Relaxed structures: Be4TeO7

In Be4TeO7, every O atom was replaced by S or Se. Each began in the structure of Be4TeO7, and the atoms and the lattice relaxed within its symmetry.

Be4TeO7 (F-43m), relaxed in PBE (VASP):
{"group": "F-43m", "cell": {"a": 7.659}, "sites": [["Be", "16e", 0.1272, 0.1272, 0.6272], ["O", "4d", 0.25, 0.25, 0.75], ["O", "24f", 0, 0, 0.2542], ["Te", "4a", 0, 0, 0]]}

Be4TeSe7 (F-43m), unstable to distortion according to a learned potential, relaxed in PBE (VASP):
{"group": "F-43m", "cell": {"a": 10.558}, "sites": [["Be", "16e", 0.1274, 0.1274, 0.6274], ["Se", "4d", 0.25, 0.25, 0.75], ["Se", "24f", 0, 0, 0.2635], ["Te", "4a", 0, 0, 0]]}
